Computed properties of La2Ta2O5Se2 (I4/mmm)

The starting structure is a calculated one from the Alexandria database (agm002364298).

Structure relaxed by r2SCAN in our DFT code. Also run on that structure: the hybrid HSE06 (our DFT code). Relaxed separately: PBEsol (our DFT code) and the machine-learned potential MACE-MPA-0.

Computing times, on virtual CPUs of a shared AMD EPYC server
Method | k-points | One run
r2SCAN (our DFT code) | 8×8×8 | 82 s on 1 CPU
r2SCAN (VASP) | 8×8×8 | not given
PBEsol (our DFT code) | 8×8×8 | 53 s on 1 CPU
r2SCAN (our DFT code, second run) | 8×8×8 | 62 s on 1 CPU
HSE06 (our DFT code) | 8×8×8 | 42 s on 16 CPUs
MACE-MPA-0 | n/a | under 1 s on 1 CPU
One run is the wall time to compute the 11-atom cell from scratch, at fixed geometry with those k-points, plus any analysis of its bands, orbitals and charges, which differs between methods.

HSE06 tends to make a metal's bands too wide and its moments too large, so a GGA is often nearer to measurement. The density of states is a broadened average over interpolated bands, and can be 20% or more from the value at the Fermi level itself.

The crystal is tetragonal (I4/mmm). Its primitive cell in extended XYZ format, in Å:
11
Lattice="0 -4.0832 0 -4.0832 0 0 2.0416 -2.0416 -11.7073" pbc="T T T"
O 0 0 0
O -2.042 -4.083 -9.624
O 0 -2.042 -2.083
O 0 -2.042 -9.624
O -2.042 -4.083 -2.083
Se -2.042 -2.042 -7.011
Se 0 -4.083 -4.696
La -2.042 -2.042 -3.696
La 0 -4.083 -8.012
Ta -2.042 -2.042 -9.823
Ta 0 -4.083 -1.884

At 0 K, PBEsol finds no imaginary vibration at the zone centre.

Property | r2SCAN | HSE06 | PBEsol | MACE-MPA-0
Formation energy (eV/atom) | −2.812 | n/a | −2.638 | −2.722
Volume per atom (Å³) | 17.74 | n/a | 17.28 | 17.76
Bulk modulus (GPa) | n/a | n/a | 125 | 79
Density of states within 0.4 eV of E_F (states/eV per atom) | 0.34 | 0.29 | 0.34 | n/a
Shear modulus (GPa) | n/a | n/a | 61 | 39
Debye temperature from elasticity (K) | n/a | n/a | 361 | 291
Highest phonon at Γ (cm⁻¹) | n/a | n/a | 743 | 585

It has no band gap in r2SCAN, and the states at the Fermi level are mainly Ta d. It has none in HSE06 either.